Computed properties of SrBaOsO4 (I4mm)

SrBaOsO4 was derived from SrCaRuO4 (I4mm; itself made from Sr2RuO4 by substitution) by replacing Ca by Zn, then replacing Ru by Os, then replacing Zn by Ba.

How was it computed?
PBEsol: plane-wave DFT, gave the structure
MACE-MPA-0: machine-learned potential, relaxed for itself
r2SCAN: meta-GGA DFT, relaxed for itself

Computing times, on virtual CPUs of a shared Intel Xeon (Granite Rapids) server
Method | k-points | One run
PBEsol | 10×10×10 | 45 s on 1 CPU
r2SCAN | 10×10×10 | 2.8 min on 2 CPUs
HSE06 | 5×5×5 | 2.4 min on 2 CPUs
MACE-MPA-0 | n/a | under 1 s on 1 CPU
One run is the wall time to compute the 7-atom cell from scratch, at fixed geometry with those k-points, plus any analysis of its bands, orbitals and charges, which differs between methods.

The density of states is a broadened average over interpolated bands, and can be 20% or more from the value at the Fermi level itself.

Where are the atoms?
The crystal is tetragonal (I4mm). Its primitive cell in POSCAR format:
SrBaOsO4
1.0
0 -3.9003 0
-3.9003 0 0
1.9501 -1.9501 -6.5201
O Ba Sr Os
4 1 1 1
Direct
0.8428 0.1572 0.3144
0.1618 0.8382 0.6765
0.4955 0.0045 0.009
0.9955 0.5045 0.009
0.6495 0.3505 0.701
0.3549 0.6451 0.2902
0 0 0

What does the calculation predict?
Property | PBEsol | MACE-MPA-0 | r2SCAN
Formation energy (eV/atom) | −2.114 | n/a | n/a
Volume per atom (Å³) | 14.17 | 14.79 | 14.48
Bulk modulus (GPa) | n/a | 117 | n/a
Density of states at E_F (states/eV per atom) | 0.42 | n/a | 0.42

It has no band gap in PBEsol, and the states at the Fermi level are mainly Os d and O p.

What is known of its stability?
At 0 K, MACE-MPA-0 finds no imaginary vibration in a supercell of 28 atoms.